Relaxed structures: Cd5ZnP2BiAs

In Cd5ZnP2BiAs, every Cd atom was replaced by Mg, Cu, Sn or Hg. Each began in the structure of Cd5ZnP2BiAs, and the atoms and the lattice relaxed within its symmetry.

Mg5ZnP2BiAs (Amm2), held on the lattice of Cd5ZnP2BiAs, relaxed in PBEsol (VASP):
{"group": "Amm2", "cell": {"a": 6.751, "b": 8.621, "c": 8.485}, "sites": [["As", "2b", 0.5, 0, 0.7824], ["Bi", "2b", 0.5, 0, 0.1619], ["Mg", "2b", 0.5, 0, 0.4876], ["Mg", "8f", 0.2401, 0.2366, 0.758], ["P", "4d", 0, 0.2375, 0.5054], ["Zn", "2a", 0, 0, 0.0254]]}
